Relaxed structures: Ba2YTaO6

Films of Ba2YTaO6 with (110) faces were cut to different thicknesses. Each has the bulk's composition, and bare surfaces. The in-plane lattice was held at the bulk's, and all atoms relaxed.

The (110) surface of Ba2YTaO6 (Fm-3m), 6.0 Å film, relaxed in PBE (GPAW):
20
Lattice="6.022 0 0 0 8.5163 0 0 0 18.8455" pbc="T T F"
O 1.48 0 6.831
O 4.542 0 6.831
Ta 3.011 0 7.886
Y 3.011 4.258 7.939
Ba 0 1.883 8.001
O 3.011 2.055 8.029
O 3.011 6.461 8.029
Ba 0 6.634 8.001
O 1.385 4.258 9.212
O 4.637 4.258 9.212
O 1.626 0 9.634
O 4.396 0 9.634
O 0 2.203 10.817
Ba 3.011 2.376 10.845
Ba 3.011 6.141 10.845
O 0 6.313 10.817
Y 0 0 10.907
Ta 0 4.258 10.96
O 1.531 4.258 12.014
O 4.491 4.258 12.014
